Relaxed structures: RuP2

A uniaxial stress strained RuP2 along [100]. Positive strain is tensile. The atoms and the rest of the lattice relaxed, so that the only stress is the imposed one.

RuP2 (Pnnm), +1% uniaxial strain along [100], relaxed in r2SCAN (VASP):
{"group": "Pnnm", "cell": {"a": 5.162, "b": 5.887, "c": 2.886}, "sites": [["P", "4g", 0.1629, 0.3742, 0], ["Ru", "2a", 0, 0, 0]]}

RuP2 (Pnnm), +1% uniaxial strain along [100], relaxed in PBEsol (GPAW):
{"group": "Pnnm", "cell": {"a": 5.16, "b": 5.86, "c": 2.853}, "sites": [["P", "4g", 0.1629, 0.3721, 0], ["Ru", "2a", 0, 0, 0]]}

RuP2 (Pnnm), +1% uniaxial strain along [100], relaxed in LDA (VASP):
{"group": "Pnnm", "cell": {"a": 5.139, "b": 5.835, "c": 2.844}, "sites": [["P", "4g", 0.1633, 0.3723, 0], ["Ru", "2a", 0, 0, 0]]}

RuP2 (Pnnm), +2% uniaxial strain along [100], relaxed in r2SCAN (VASP):
{"group": "Pnnm", "cell": {"a": 5.213, "b": 5.876, "c": 2.877}, "sites": [["P", "4g", 0.1634, 0.3746, 0], ["Ru", "2a", 0, 0, 0]]}

RuP2 (Pnnm), +2% uniaxial strain along [100], relaxed in PBEsol (GPAW):
{"group": "Pnnm", "cell": {"a": 5.211, "b": 5.847, "c": 2.844}, "sites": [["P", "4g", 0.1634, 0.3725, 0], ["Ru", "2a", 0, 0, 0]]}

RuP2 (Pnnm), +2% uniaxial strain along [100], relaxed in LDA (VASP):
{"group": "Pnnm", "cell": {"a": 5.19, "b": 5.822, "c": 2.834}, "sites": [["P", "4g", 0.1639, 0.3727, 0], ["Ru", "2a", 0, 0, 0]]}

RuP2 (Pnnm), +3% uniaxial strain along [100], relaxed in r2SCAN (VASP):
{"group": "Pnnm", "cell": {"a": 5.265, "b": 5.865, "c": 2.867}, "sites": [["P", "4g", 0.1638, 0.3749, 0], ["Ru", "2a", 0, 0, 0]]}

RuP2 (Pnnm), +3% uniaxial strain along [100], relaxed in PBEsol (GPAW):
{"group": "Pnnm", "cell": {"a": 5.262, "b": 5.835, "c": 2.835}, "sites": [["P", "4g", 0.164, 0.3729, 0], ["Ru", "2a", 0, 0, 0]]}

RuP2 (Pnnm), +3% uniaxial strain along [100], relaxed in LDA (VASP):
{"group": "Pnnm", "cell": {"a": 5.241, "b": 5.81, "c": 2.825}, "sites": [["P", "4g", 0.1644, 0.373, 0], ["Ru", "2a", 0, 0, 0]]}

RuP2 (Pnnm), +3% uniaxial strain along [100], other dimensions held, relaxed in r2SCAN (VASP):
{"group": "Pnnm", "cell": {"a": 5.265, "b": 5.898, "c": 2.898}, "sites": [["P", "4g", 0.1642, 0.3748, 0], ["Ru", "2a", 0, 0, 0]]}

RuP2 (Pnnm), +3% uniaxial strain along [100], other dimensions held, relaxed in PBEsol (GPAW):
{"group": "Pnnm", "cell": {"a": 5.262, "b": 5.873, "c": 2.864}, "sites": [["P", "4g", 0.1643, 0.3728, 0], ["Ru", "2a", 0, 0, 0]]}

RuP2 (Pnnm), +3% uniaxial strain along [100], other dimensions held, relaxed in LDA (VASP):
{"group": "Pnnm", "cell": {"a": 5.241, "b": 5.851, "c": 2.854}, "sites": [["P", "4g", 0.1648, 0.3728, 0], ["Ru", "2a", 0, 0, 0]]}
